Relaxed structures: TiPd

The crystal structure of TiPd was changed from CsCl type to Pmma or CuPt type. The composition was held, and the atoms and the lattice relaxed within each structure's symmetry.

TiPd (Pm-3m), unstable to distortion according to a learned potential, relaxed in optB88-vdW (CP2K):
{"group": "Pm-3m", "cell": {"a": 3.172}, "sites": [["Pd", "1a", 0, 0, 0], ["Ti", "1b", 0.5, 0.5, 0.5]]}

TiPd (Pmma), relaxed in AM05 (VASP):
{"group": "Pmma", "cell": {"a": 4.522, "b": 2.755, "c": 4.832}, "sites": [["Pd", "2f", 0.25, 0.5, 0.1858], ["Ti", "2e", 0.25, 0, 0.7008]]}

TiPd (Pmma), relaxed in optB88-vdW (CP2K):
{"group": "Pmma", "cell": {"a": 4.592, "b": 2.794, "c": 4.888}, "sites": [["Pd", "2f", 0.25, 0.5, 0.1907], ["Ti", "2e", 0.25, 0, 0.7042]]}

TiPd (R-3m), relaxed in r2SCAN (VASP):
{"group": "R-3m", "cell": {"a": 2.883, "c": 13.084}, "sites": [["Pd", "3b", 0, 0, 0.5], ["Ti", "3a", 0, 0, 0]]}

TiPd (R-3m), relaxed in PBE (GPAW):
{"group": "R-3m", "cell": {"a": 2.882, "c": 13.271}, "sites": [["Pd", "3b", 0, 0, 0.5], ["Ti", "3a", 0, 0, 0]]}

TiPd (R-3m), relaxed in AM05 (VASP):
{"group": "R-3m", "cell": {"a": 2.826, "c": 13.16}, "sites": [["Pd", "3b", 0, 0, 0.5], ["Ti", "3a", 0, 0, 0]]}

TiPd (R-3m), relaxed in optB88-vdW (CP2K):
{"group": "R-3m", "cell": {"a": 2.881, "c": 13.232}, "sites": [["Pd", "3b", 0, 0, 0.5], ["Ti", "3a", 0, 0, 0]]}
